Relaxed structures: LaCu2InO4

In LaCu2InO4, every Cu atom was replaced by Li, Ag or Au. Each began in the structure of LaCu2InO4, and the atoms and the lattice relaxed within its symmetry.

LaCu2InO4 (P-3m1), relaxed in rev-vdW-DF2 (VASP):
{"group": "P-3m1", "cell": {"a": 3.618, "c": 11.459}, "sites": [["Cu", "2d", "1/3", "2/3", 0.2589], ["In", "1b", 0, 0, 0.5], ["La", "1a", 0, 0, 0], ["O", "2d", "1/3", "2/3", 0.1004], ["O", "2d", "1/3", "2/3", 0.4184]]}

LaCu2InO4 (P-3m1), relaxed in r2SCAN+D3(BJ)-ATM (our DFT code):
{"group": "P-3m1", "cell": {"a": 3.594, "c": 11.37}, "sites": [["Cu", "2d", "1/3", "2/3", 0.2605], ["In", "1b", 0, 0, 0.5], ["La", "1a", 0, 0, 0], ["O", "2d", "1/3", "2/3", 0.1023], ["O", "2d", "1/3", "2/3", 0.4196]]}

LaCu2InO4 (P-3m1), relaxed in LDA (CP2K):
{"group": "P-3m1", "cell": {"a": 3.592, "c": 11.226}, "sites": [["Cu", "2d", "1/3", "2/3", 0.2599], ["In", "1b", 0, 0, 0.5], ["La", "1a", 0, 0, 0], ["O", "2d", "1/3", "2/3", 0.1006], ["O", "2d", "1/3", "2/3", 0.4201]]}

LaLi2InO4 (P-3m1), relaxed in PBEsol (our DFT code):
{"group": "P-3m1", "cell": {"a": 3.532, "c": 11.565}, "sites": [["In", "1b", 0, 0, 0.5], ["La", "1a", 0, 0, 0], ["Li", "2d", "1/3", "2/3", 0.259], ["O", "2d", "1/3", "2/3", 0.1056], ["O", "2d", "1/3", "2/3", 0.4131]]}

LaLi2InO4 (P-3m1), relaxed in r2SCAN (our DFT code):
{"group": "P-3m1", "cell": {"a": 3.541, "c": 11.6}, "sites": [["In", "1b", 0, 0, 0.5], ["La", "1a", 0, 0, 0], ["Li", "2d", "1/3", "2/3", 0.26], ["O", "2d", "1/3", "2/3", 0.1071], ["O", "2d", "1/3", "2/3", 0.4136]]}

LaLi2InO4 (P-3m1), relaxed in rev-vdW-DF2 (VASP):
{"group": "P-3m1", "cell": {"a": 3.554, "c": 11.666}, "sites": [["In", "1b", 0, 0, 0.5], ["La", "1a", 0, 0, 0], ["Li", "2d", "1/3", "2/3", 0.2588], ["O", "2d", "1/3", "2/3", 0.1056], ["O", "2d", "1/3", "2/3", 0.4126]]}

LaLi2InO4 (P-3m1), relaxed in r2SCAN+D3(BJ)-ATM (our DFT code):
{"group": "P-3m1", "cell": {"a": 3.531, "c": 11.576}, "sites": [["In", "1b", 0, 0, 0.5], ["La", "1a", 0, 0, 0], ["Li", "2d", "1/3", "2/3", 0.2601], ["O", "2d", "1/3", "2/3", 0.1074], ["O", "2d", "1/3", "2/3", 0.4135]]}

LaAg2InO4 (P-3m1), relaxed in HSE06 (our DFT code):
{"group": "P-3m1", "cell": {"a": 3.571, "c": 12.487}, "sites": [["Ag", "2d", "1/3", "2/3", 0.2584], ["In", "1b", 0, 0, 0.5], ["La", "1a", 0, 0, 0], ["O", "2d", "1/3", "2/3", 0.094], ["O", "2d", "1/3", "2/3", 0.4245]]}

LaAg2InO4 (P-3m1), relaxed in rev-vdW-DF2 (VASP):
{"group": "P-3m1", "cell": {"a": 3.583, "c": 12.48}, "sites": [["Ag", "2d", "1/3", "2/3", 0.2576], ["In", "1b", 0, 0, 0.5], ["La", "1a", 0, 0, 0], ["O", "2d", "1/3", "2/3", 0.0936], ["O", "2d", "1/3", "2/3", 0.4235]]}

LaAg2InO4 (P-3m1), relaxed in r2SCAN+D3(BJ)-ATM (our DFT code):
{"group": "P-3m1", "cell": {"a": 3.555, "c": 12.482}, "sites": [["Ag", "2d", "1/3", "2/3", 0.2589], ["In", "1b", 0, 0, 0.5], ["La", "1a", 0, 0, 0], ["O", "2d", "1/3", "2/3", 0.0951], ["O", "2d", "1/3", "2/3", 0.4245]]}

LaAu2InO4 (P-3m1), relaxed in PBEsol (our DFT code):
{"group": "P-3m1", "cell": {"a": 3.617, "c": 11.998}, "sites": [["Au", "2d", "1/3", "2/3", 0.258], ["In", "1b", 0, 0, 0.5], ["La", "1a", 0, 0, 0], ["O", "2d", "1/3", "2/3", 0.092], ["O", "2d", "1/3", "2/3", 0.4257]]}

LaAu2InO4 (P-3m1), relaxed in r2SCAN (our DFT code):
{"group": "P-3m1", "cell": {"a": 3.625, "c": 12.11}, "sites": [["Au", "2d", "1/3", "2/3", 0.259], ["In", "1b", 0, 0, 0.5], ["La", "1a", 0, 0, 0], ["O", "2d", "1/3", "2/3", 0.0931], ["O", "2d", "1/3", "2/3", 0.4264]]}

LaAu2InO4 (P-3m1), relaxed in rev-vdW-DF2 (VASP):
{"group": "P-3m1", "cell": {"a": 3.634, "c": 12.15}, "sites": [["Au", "2d", "1/3", "2/3", 0.2577], ["In", "1b", 0, 0, 0.5], ["La", "1a", 0, 0, 0], ["O", "2d", "1/3", "2/3", 0.0918], ["O", "2d", "1/3", "2/3", 0.4252]]}

LaAu2InO4 (P-3m1), relaxed in r2SCAN+D3(BJ)-ATM (our DFT code):
{"group": "P-3m1", "cell": {"a": 3.612, "c": 12.103}, "sites": [["Au", "2d", "1/3", "2/3", 0.2591], ["In", "1b", 0, 0, 0.5], ["La", "1a", 0, 0, 0], ["O", "2d", "1/3", "2/3", 0.0934], ["O", "2d", "1/3", "2/3", 0.4264]]}
